Relaxed structures: Ga5Sb3Te3

In Ga5Sb3Te3, a fraction x of the Ga atoms was replaced by In. Every composition used one cell of 11 atoms with 5 of these sites, and the atoms and the lattice relaxed.

Ga5Sb3Te3 (Pmm2), relaxed in r2SCAN:
{"group": "Pmm2", "cell": {"a": 4.282, "b": 12.844, "c": 6.115}, "sites": [["Ga", "1a", 0, 0, 0.002], ["Ga", "2g", 0, 0.3396, 0.0108], ["Ga", "2h", 0.5, 0.1683, 0.5048], ["Sb", "1c", 0.5, 0, 0.255], ["Sb", "2g", 0, 0.1708, 0.7586], ["Te", "1b", 0, 0.5, 0.7602], ["Te", "2h", 0.5, 0.3447, 0.2803]]}

Ga5Sb3Te3 (Pmm2), relaxed in HISS:
{"group": "Pmm2", "cell": {"a": 4.252, "b": 12.744, "c": 6.085}, "sites": [["Ga", "1a", 0, 0, 0.0025], ["Ga", "2g", 0, 0.3398, 0.0111], ["Ga", "2h", 0.5, 0.1686, 0.5052], ["Sb", "1c", 0.5, 0, 0.2556], ["Sb", "2g", 0, 0.1709, 0.7589], ["Te", "1b", 0, 0.5, 0.7597], ["Te", "2h", 0.5, 0.3445, 0.279]]}

InGa4Sb3Te3 (Pmm2), relaxed in PBEsol:
{"group": "Pmm2", "cell": {"a": 4.309, "b": 12.941, "c": 6.152}, "sites": [["Ga", "2g", 0, 0.3438, 0.0101], ["Ga", "2h", 0.5, 0.1751, 0.5052], ["In", "1a", 0, 0, 0.0008], ["Sb", "1c", 0.5, 0, 0.2832], ["Sb", "2g", 0, 0.1807, 0.7523], ["Te", "1b", 0, 0.5, 0.7541], ["Te", "2h", 0.5, 0.3488, 0.2765]]}

In3Ga2Sb3Te3 (Pmm2), relaxed in PBEsol:
{"group": "Pmm2", "cell": {"a": 4.4, "b": 13.351, "c": 6.237}, "sites": [["Ga", "2h", 0.5, 0.1674, 0.5028], ["In", "1a", 0, 0, 0.9985], ["In", "2g", 0, 0.3402, 0.0116], ["Sb", "1c", 0.5, 0, 0.2718], ["Sb", "2g", 0, 0.1714, 0.7419], ["Te", "1b", 0, 0.5, 0.7378], ["Te", "2h", 0.5, 0.3435, 0.3029]]}

In3Ga2Sb3Te3 (Pmm2), relaxed in HISS:
{"group": "Pmm2", "cell": {"a": 4.398, "b": 13.379, "c": 6.279}, "sites": [["Ga", "2h", 0.5, 0.1648, 0.5044], ["In", "1a", 0, 0, 0.0002], ["In", "2g", 0, 0.338, 0.0104], ["Sb", "1c", 0.5, 0, 0.2709], ["Sb", "2g", 0, 0.1699, 0.7419], ["Te", "1b", 0, 0.5, 0.7514], ["Te", "2h", 0.5, 0.3362, 0.2952]]}

In4GaSb3Te3 (Pmm2), relaxed in PBEsol:
{"group": "Pmm2", "cell": {"a": 4.458, "b": 13.328, "c": 6.293}, "sites": [["Ga", "1a", 0, 0, 0.9982], ["In", "2g", 0, 0.3431, 0.0143], ["In", "2h", 0.5, 0.1685, 0.5006], ["Sb", "1c", 0.5, 0, 0.2311], ["Sb", "2g", 0, 0.1657, 0.7691], ["Te", "1b", 0, 0.5, 0.7311], ["Te", "2h", 0.5, 0.3577, 0.2989]]}

In5Sb3Te3 (Pmm2), relaxed in r2SCAN:
{"group": "Pmm2", "cell": {"a": 4.558, "b": 13.657, "c": 6.487}, "sites": [["In", "1a", 0, 0, 0.001], ["In", "2g", 0, 0.343, 0.0113], ["In", "2h", 0.5, 0.1706, 0.5045], ["Sb", "1c", 0.5, 0, 0.2567], ["Sb", "2g", 0, 0.1725, 0.7609], ["Te", "1b", 0, 0.5, 0.7479], ["Te", "2h", 0.5, 0.3498, 0.2836]]}

In5Sb3Te3 (Pmm2), relaxed in HISS:
{"group": "Pmm2", "cell": {"a": 4.521, "b": 13.531, "c": 6.448}, "sites": [["In", "1a", 0, 0, 0.0018], ["In", "2g", 0, 0.3428, 0.0113], ["In", "2h", 0.5, 0.1706, 0.5052], ["Sb", "1c", 0.5, 0, 0.2572], ["Sb", "2g", 0, 0.1723, 0.761], ["Te", "1b", 0, 0.5, 0.7489], ["Te", "2h", 0.5, 0.3489, 0.2817]]}
